Monoclinic Li2Ge2Se3 from first principles

Li2Ge2Se3 was modelled from Li2Sn2Se3 (C2/m) by replacing Sn by Ge.

Structure relaxed by PBEsol in the program GPAW. Also run on that structure: the hybrid HSE06 (VASP) and the hybrid sX-LDA (VASP). Relaxed separately: the machine-learned potential PET-MAD-S 1.6.

Computing times, on virtual CPUs of a shared Intel Xeon server
Method | k-points | One run
PBEsol (GPAW) | 7×7×5 | 3 min on 2 CPUs
HSE06 (VASP) | 4×4×3 | not given
sX-LDA (VASP) | 4×4×3 | not given
PET-MAD-S 1.6 | n/a | under 1 s on 1 CPU
One run is the wall time to compute the 7-atom cell from scratch, at fixed geometry with those k-points, plus any analysis of its bands, orbitals and charges, which differs between methods.

sX-LDA is the LDA with full exact exchange under Thomas-Fermi (exponential) screening. This is VASP's form of it, with one range for all crystals, so its errors needn't be those of other published forms. sX-LDA typically makes a semiconductor's gap 0.5 eV too narrow.

The crystal is monoclinic (C2/m). Its primitive cell in extended XYZ format, in Å:
7
Lattice="7.0822 -2.0328 -0.2228 7.0822 2.0328 -0.2228 -3.4422 0 5.7549" pbc="T T T"
Li 2.476 0 0.123
Li 8.246 0 5.186
Se 0 0 0
Se 0.696 0 3.902
Se 10.027 0 1.407
Ge 3.21 0 3.66
Ge 7.512 0 1.649

Li has 4 Se at 2.48 to 2.58 Å; Ge has 5 Se at 2.53 to 2.89 Å.

Property | Method and value
Band gap (eV) | PBEsol gives 0.66, HSE06 gives 1.25, sX-LDA gives 0.95
Formation energy (eV/atom) | PBEsol gives −0.591, PET-MAD-S 1.6 gives −0.652
Volume per atom (Å³) | PBEsol gives 23.23, PET-MAD-S 1.6 gives 23.47
Bulk modulus (GPa) | PBEsol gives 26, PET-MAD-S 1.6 gives 25
Harmonic-mean electron mass (m_e) | PBEsol gives 0.349
Shear modulus (GPa) | PBEsol gives 17, PET-MAD-S 1.6 gives 18
Debye temperature from elasticity (K) | PBEsol gives 235, PET-MAD-S 1.6 gives 242

In PBEsol the gap is indirect; the valence edge is mainly Se p and Ge s; the conduction edge is mainly Ge p. LDA in the program VASP disagrees on the band gap, giving 0.30 eV. mBEEF in the program VASP has no result, as its relaxation didn't settle in 14 steps.

At 0 K, PBEsol in the program VASP finds it unstable, with imaginary vibration at the zone centre (down to 36i cm⁻¹).